Relaxed structures: Nb5Te4

In Nb5Te4, one Nb atom in 15 (12-fold site) was replaced by Na or Cd. All runs used one cell of 27 atoms, in which the atoms and the lattice relaxed.

Nb5Te4 (I4/m), relaxed in r2SCAN+SOC:
{"group": "I4/m", "cell": {"a": 10.362, "c": 3.729}, "sites": [["Nb", "2a", 0, 0, 0], ["Nb", "8h", 0.1174, 0.1855, 0.5], ["Te", "8h", 0.0628, 0.7156, 0]]}

Nb5Te4 (I4/m), relaxed in HSEsol:
{"group": "I4/m", "cell": {"a": 10.258, "c": 3.599}, "sites": [["Nb", "2a", 0, 0, 0], ["Nb", "8h", 0.1215, 0.1907, 0.5], ["Te", "8h", 0.0598, 0.7145, 0]]}

Na substituting for Nb (12-fold site) in Nb5Te4 (I4/m), 1 in 15, relaxed in r2SCAN:
{"group": "I4/m", "cell": {"a": 10.364, "c": 11.176}, "sites": [["Na", "2a", 0, 0, 0], ["Nb", "4e", 0, 0, 0.3401], ["Nb", "8h", 0.1287, 0.1861, 0.5], ["Nb", "16i", 0.1348, 0.1933, 0.1824], ["Te", "8h", 0.0582, 0.7281, 0], ["Te", "16i", 0.0529, 0.7088, 0.337]]}

Na substituting for Nb (12-fold site) in Nb5Te4 (I4/m), 1 in 15, relaxed in PBEsol:
{"group": "I4/m", "cell": {"a": 10.263, "c": 10.951}, "sites": [["Na", "2a", 0, 0, 0], ["Nb", "4e", 0, 0, 0.3393], ["Nb", "8h", 0.1289, 0.1886, 0.5], ["Nb", "16i", 0.1338, 0.193, 0.179], ["Te", "8h", 0.0549, 0.7231, 0], ["Te", "16i", 0.0524, 0.7082, 0.3364]]}

Na substituting for Nb (12-fold site) in Nb5Te4 (I4/m), 1 in 15, relaxed in r2SCAN+SOC:
{"group": "I4/m", "cell": {"a": 10.362, "c": 11.181}, "sites": [["Na", "2a", 0, 0, 0], ["Nb", "4e", 0, 0, 0.3401], ["Nb", "8h", 0.1291, 0.1856, 0.5], ["Nb", "16i", 0.1351, 0.1932, 0.1826], ["Te", "8h", 0.0583, 0.7282, 0], ["Te", "16i", 0.0526, 0.7085, 0.337]]}

Na substituting for Nb (12-fold site) in Nb5Te4 (I4/m), 1 in 15, relaxed in HSE06:
{"group": "I4/m", "cell": {"a": 10.31, "c": 11.002}, "sites": [["Na", "2a", 0, 0, 0], ["Nb", "4e", 0, 0, 0.3403], ["Nb", "8h", 0.131, 0.1894, 0.5], ["Nb", "16i", 0.1374, 0.1951, 0.1804], ["Te", "8h", 0.0552, 0.7255, 0], ["Te", "16i", 0.0513, 0.7097, 0.3362]]}

Na substituting for Nb (12-fold site) in Nb5Te4 (I4/m), 1 in 15, relaxed in HSEsol:
{"group": "I4/m", "cell": {"a": 10.235, "c": 10.897}, "sites": [["Na", "2a", 0, 0, 0], ["Nb", "4e", 0, 0, 0.34], ["Nb", "8h", 0.1309, 0.1906, 0.5], ["Nb", "16i", 0.1369, 0.1951, 0.1796], ["Te", "8h", 0.0542, 0.7246, 0], ["Te", "16i", 0.0513, 0.7094, 0.3362]]}

Cd substituting for Nb (12-fold site) in Nb5Te4 (I4/m), 1 in 15, relaxed in r2SCAN:
{"group": "I4/m", "cell": {"a": 10.446, "c": 10.949}, "sites": [["Cd", "2a", 0, 0, 0], ["Nb", "4e", 0, 0, 0.331], ["Nb", "8h", 0.1204, 0.1888, 0.5], ["Nb", "16i", 0.1258, 0.1935, 0.1669], ["Te", "8h", 0.0618, 0.7098, 0], ["Te", "16i", 0.0596, 0.7172, 0.3325]]}

Cd substituting for Nb (12-fold site) in Nb5Te4 (I4/m), 1 in 15, relaxed in PBEsol:
{"group": "I4/m", "cell": {"a": 10.363, "c": 10.688}, "sites": [["Cd", "2a", 0, 0, 0], ["Nb", "4e", 0, 0, 0.3272], ["Nb", "8h", 0.1225, 0.1884, 0.5], ["Nb", "16i", 0.1289, 0.1949, 0.162], ["Te", "8h", 0.0591, 0.7018, 0], ["Te", "16i", 0.0568, 0.7173, 0.3308]]}

Cd substituting for Nb (12-fold site) in Nb5Te4 (I4/m), 1 in 15, relaxed in r2SCAN+SOC:
{"group": "I4/m", "cell": {"a": 10.448, "c": 10.942}, "sites": [["Cd", "2a", 0, 0, 0], ["Nb", "4e", 0, 0, 0.3306], ["Nb", "8h", 0.1203, 0.1885, 0.5], ["Nb", "16i", 0.1258, 0.1933, 0.1665], ["Te", "8h", 0.0619, 0.7091, 0], ["Te", "16i", 0.0597, 0.7172, 0.3323]]}

Cd substituting for Nb (12-fold site) in Nb5Te4 (I4/m), 1 in 15, relaxed in HSE06:
{"group": "I4/m", "cell": {"a": 10.404, "c": 10.755}, "sites": [["Cd", "2a", 0, 0, 0], ["Nb", "4e", 0, 0, 0.3304], ["Nb", "8h", 0.1221, 0.191, 0.5], ["Nb", "16i", 0.128, 0.1964, 0.1671], ["Te", "8h", 0.0606, 0.7095, 0], ["Te", "16i", 0.0581, 0.7168, 0.3324]]}

Cd substituting for Nb (12-fold site) in Nb5Te4 (I4/m), 1 in 15, relaxed in HSEsol:
{"group": "I4/m", "cell": {"a": 10.334, "c": 10.643}, "sites": [["Cd", "2a", 0, 0, 0], ["Nb", "4e", 0, 0, 0.329], ["Nb", "8h", 0.1224, 0.191, 0.5], ["Nb", "16i", 0.1285, 0.1965, 0.1651], ["Te", "8h", 0.0598, 0.7069, 0], ["Te", "16i", 0.0575, 0.717, 0.3319]]}
